Relaxed structures: Mg2Rh

Films of Mg2Rh with (10-10) faces were cut to different thicknesses. Each has the bulk's composition, and bare surfaces. The in-plane lattice was held at the bulk's, and all atoms relaxed.

Mg2Rh (P-62m), relaxed in PBEsol:
{"group": "P-62m", "cell": {"a": 7.466, "c": 3.102}, "sites": [["Mg", "3f", 0, 0.6145, 0], ["Mg", "3g", 0, 0.2816, 0.5], ["Rh", "1a", 0, 0, 0], ["Rh", "2d", "1/3", "2/3", 0.5]]}

The (10-10) surface of Mg2Rh (P-62m), 6.5 Å film, relaxed in r2SCAN:
9
Lattice="7.4597 0 0 0 3.1329 0 0 0 17.9862" pbc="T T F"
Mg 2.067 0 6.538
Rh 0.029 1.566 6.977
Mg 4.848 1.566 7.127
Rh 3.824 0 8.993
Mg 6.705 0 8.993
Mg 1.69 1.566 8.993
Mg 4.848 1.566 10.859
Rh 0.029 1.566 11.01
Mg 2.067 0 11.448

The (10-10) surface of Mg2Rh (P-62m), 6.5 Å film, relaxed in PBEsol:
9
Lattice="7.4663 0 0 0 3.102 0 0 0 17.9862" pbc="T T F"
Mg 2.079 0 6.527
Rh 0.029 1.551 6.977
Mg 4.857 1.551 7.109
Rh 3.827 0 8.993
Mg 6.69 0 8.993
Mg 1.684 1.551 8.993
Mg 4.857 1.551 10.877
Rh 0.029 1.551 11.009
Mg 2.079 0 11.459

The (10-10) surface of Mg2Rh (P-62m), 12.9 Å film, relaxed in r2SCAN:
18
Lattice="7.4597 0 0 0 3.1329 0 0 0 24.45" pbc="T T F"
Mg 2.094 0 6.59
Mg 5.018 1.566 6.882
Rh 0.101 1.566 7.161
Rh 3.85 0 8.612
Mg 6.638 0 9.09
Mg 1.76 1.566 9.133
Mg 4.559 1.566 10.63
Rh 7.408 1.566 11.206
Mg 2.14 0 11.678
Mg 5.87 0 12.772
Rh 3.678 1.566 13.244
Mg 0.829 1.566 13.82
Mg 5.49 1.566 15.317
Mg 2.908 0 15.36
Rh 0.12 0 15.838
Rh 3.83 1.566 17.289
Mg 1.288 1.566 17.568
Mg 5.823 0 17.86

The (10-10) surface of Mg2Rh (P-62m), 12.9 Å film, relaxed in PBEsol:
18
Lattice="7.4663 0 0 0 3.102 0 0 0 24.45" pbc="T T F"
Mg 2.106 0 6.572
Mg 5.023 1.551 6.862
Rh 0.101 1.551 7.148
Rh 3.854 0 8.616
Mg 6.633 0 9.082
Mg 1.755 1.551 9.125
Mg 4.569 1.551 10.637
Rh 7.414 1.551 11.204
Mg 2.144 0 11.668
Mg 5.877 0 12.782
Rh 3.681 1.551 13.246
Mg 0.836 1.551 13.813
Mg 5.488 1.551 15.326
Mg 2.9 0 15.368
Rh 0.121 0 15.834
Rh 3.834 1.551 17.302
Mg 1.289 1.551 17.588
Mg 5.839 0 17.878

The (10-10) surface of Mg2Rh (P-62m), 19.4 Å film, relaxed in r2SCAN:
27
Lattice="7.4597 0 0 0 3.1329 0 0 0 30.9139" pbc="T T F"
Mg 2.133 0 6.59
Mg 5.015 1.566 6.929
Rh 0.12 1.566 7.123
Rh 3.868 0 8.687
Mg 6.68 0 9.068
Mg 1.769 1.566 9.104
Mg 4.664 1.566 10.682
Rh 7.434 1.566 11.196
Mg 2.24 0 11.581
Mg 5.923 0 12.908
Rh 3.672 1.566 13.301
Mg 0.955 1.566 13.671
Mg 2.812 0 15.457
Rh 7.374 0 15.457
Mg 5.302 1.566 15.457
Mg 0.955 1.566 17.243
Rh 3.672 1.566 17.613
Mg 5.923 0 18.006
Mg 2.24 0 19.333
Rh 7.434 1.566 19.718
Mg 4.664 1.566 20.232
Mg 6.68 0 21.846
Mg 1.769 1.566 21.809
Rh 3.868 0 22.226
Rh 0.12 1.566 23.791
Mg 5.015 1.566 23.985
Mg 2.133 0 24.324

The (10-10) surface of Mg2Rh (P-62m), 19.4 Å film, relaxed in PBEsol:
27
Lattice="7.4663 0 0 0 3.102 0 0 0 30.9139" pbc="T T F"
Mg 2.14 0 6.572
Mg 5.012 1.551 6.912
Rh 0.114 1.551 7.109
Rh 3.866 0 8.695
Mg 6.67 0 9.059
Mg 1.757 1.551 9.093
Mg 4.677 1.551 10.692
Rh 7.444 1.551 11.189
Mg 2.248 0 11.563
Mg 5.94 0 12.917
Rh 3.679 1.551 13.296
Mg 0.969 1.551 13.66
Mg 2.812 0 15.457
Rh 7.386 0 15.457
Mg 5.3 1.551 15.457
Mg 0.969 1.551 17.254
Rh 3.679 1.551 17.618
Mg 5.94 0 17.997
Mg 2.248 0 19.35
Rh 7.444 1.551 19.725
Mg 4.677 1.551 20.221
Mg 1.757 1.551 21.821
Mg 6.67 0 21.855
Rh 3.866 0 22.219
Rh 0.114 1.551 23.805
Mg 5.012 1.551 24.001
Mg 2.14 0 24.342
